Relaxed structures: Ge2Ga2Te5

In Ge2Ga2Te5, every Ge atom was replaced by Sn or Pb. Each began in the structure of Ge2Ga2Te5, and the atoms and the lattice relaxed within its symmetry.

Sn2Ga2Te5 (P-3m1), held on the lattice of Ge2Ga2Te5, relaxed in rVV10:
{"group": "P-3m1", "cell": {"a": 4.198, "c": 16.843}, "sites": [["Ga", "2c", 0, 0, 0.3427], ["Sn", "2d", "1/3", "2/3", 0.8822], ["Te", "1a", 0, 0, 0], ["Te", "2d", "1/3", "2/3", 0.227], ["Te", "2d", "1/3", "2/3", 0.5768]]}
